Orthorhombic HfSnS3Se from first principles

The starting structure is that of SnS2 (Fd-3m), with 1/4 of the S replaced by Se and 1/2 of the Sn replaced by Hf in one ordered arrangement.

How was it computed?
The geometry is from HSE06 (our DFT code, 420 eV cutoff) under symmetry constraints. Single-point runs followed with r2SCAN+SOC (our DFT code). Values from r2SCAN (our DFT code) follow a separate relaxation.

Computing times, on virtual CPUs of a shared AMD EPYC server
Method | k-points | One run
HSE06 (our DFT code) | 5×5×5 | 75 s on 8 CPUs
HSE06 (VASP) | 2×2×2 | not given
r2SCAN (our DFT code) | 5×5×5 | 2 min on 1 CPU
r2SCAN+SOC (our DFT code) | 5×5×5 | 72 s on 4 CPUs
TASK (VASP) | 5×5×5 | not given
HSE12s (our DFT code) | 2×2×2 | 69 s on 1 CPU
One run is the wall time to compute the 12-atom cell from scratch, at fixed geometry with those k-points, plus any analysis of its bands, orbitals and charges, which differs between methods. Semilocal runs correct the energies, forces and stresses of HSE06 (VASP) and HSE12s (our DFT code) for a coarse k-mesh, and a single run's time leaves them out.

The formation energy's elemental references include the S8 molecule.

Where are the atoms?
{"space_group": "Imm2 (No. 44)", "abc_angstrom": [7.344, 7.491, 10.692], "angles": [90, 90, 90], "sites": [["S", "4d", 0, 0.2353, 0.3782], ["S", "4c", 0.2385, 0, 0.6222], ["S", "4d", 0, 0.2649, 0.8703], ["Se", "4c", 0.2426, 0, 0.1239], ["Sn", "4d", 0, 0.2501, 0.6233], ["Hf", "4c", 0.2504, 0, 0.382]]}

What does the calculation predict?
Property | HSE06 | r2SCAN | r2SCAN+SOC
Band gap (eV) | 0.92 | 0.50 | 0.49
Formation energy (eV/atom) | −1.010 | −1.074 | n/a
Volume per atom (Å³) | 24.51 | 24.49 | n/a
Harmonic-mean electron mass (m_e) | n/a | 0.263 | n/a
Harmonic-mean hole mass (m_e) | n/a | 0.34 | n/a

In HSE06 the gap is direct; the valence edge is mainly Se p and S p; the conduction edge is mainly Sn s and Hf d. TASK in the program VASP disagrees on the harmonic-mean electron mass, giving 0.476 m_e. PBEsol in our DFT code disagrees on the band gap, giving 0.05 eV.

What is known of its stability?
At 0 K, PBEsol in our DFT code finds no imaginary vibration at the zone centre.